Crystal record: TaWAl2 (Pm)

The starting structure is a calculated one from the Alexandria database (agm003169472).

How was it computed?
The geometry is from PBEsol (our DFT code, 420 eV cutoff) under symmetry constraints. Values from the hybrid HSE06 (our DFT code) follow a separate relaxation.

Computing times, on virtual CPUs of a shared AMD EPYC server
Method | k-points | One run
PBEsol (our DFT code) | 13×8×7 | 26 s on 1 CPU
OFR2 (VASP) | 13×8×7 | not given
r2SCAN (our DFT code) | 13×8×7 | 32 s on 1 CPU
HSE03 (our DFT code) | 11×7×6 | 62 s on 2 CPUs
HSE06 (our DFT code) | 11×7×6 | 62 s on 2 CPUs
One run is the wall time to compute the 4-atom cell from scratch, at fixed geometry with those k-points, plus any analysis of its bands, orbitals and charges, which differs between methods.

The plasma energy is the unscreened one, from the bands' slopes on the Fermi surface, which was sampled on a fine grid of its own, and not on the k-mesh. It is not the plasmon's energy, which is shifted by transitions between bands. Among metals that have been measured, Drude fits to optical data mostly come within 10% of such values for simple and noble metals. They are up to about 40% lower for transition metals and their compounds, and lower still for strongly correlated ones. The mean over directions is a root mean square. Spin-orbit coupling can matter with Ta and W: in tests on metals with 5d elements, it lowered the plasma energy by 5% typically and 17% at most. The resistivity is only the part that phonons cause in a perfect, ordered crystal, by the Boltzmann equation with harmonic phonons and no thermal expansion. In tests, half of 74 compounds measured 1.1 to 2 times r2SCAN's value, or 1.2 to 2.1 times PBEsol's, in part from their defects. A quarter measured more, carbides often several times as much, and a few about a third less than was computed. Spin-orbit coupling is left out, and can matter with Ta or W: in tests with Ta, W, Re, Ir and Pt, leaving it out put the resistivity 4 to 36% low. The mean over directions is the inverse of the mean conductivity, and is near a polycrystal's value. HSE06 tends to make a metal's bands too wide and its moments too large, so a GGA is often nearer to measurement.

Where are the atoms?
data_TaWAl2
_symmetry_space_group_name_H-M 'Pm'
_symmetry_Int_Tables_number 6
_cell_length_a 2.775
_cell_length_b 4.49
_cell_length_c 5.074
_cell_angle_alpha 90
_cell_angle_beta 97.19
_cell_angle_gamma 90
loop_
_atom_site_label
_atom_site_fract_x
_atom_site_fract_y
_atom_site_fract_z
Al1 0.5571 0 0.5027
Al2 0.5958 0.5 0.2236
Ta1 0.9998 0 0.9991
W1 0.1766 0.5 0.7196

What does the calculation predict?
Method | Formation energy (eV/atom) | Volume per atom (Å³) | Resistivity from phonons at 300 K (mean over directions), in μΩ cm | Drude plasma energy (mean over directions), in eV
PBEsol | −0.137 | 15.68 | 16.1 | 4.63
HSE06 | −0.185 | 15.84 | n/a | n/a

It has no band gap in PBEsol, and the states at the Fermi level are mainly W d and Ta d. It has none in HSE03 or HSE06 either. The force field EAM disagrees on the volume per atom, giving 17.78 Å³.

What is known of its stability?
At 0 K, PBEsol finds no imaginary vibration in a supercell of 120 atoms.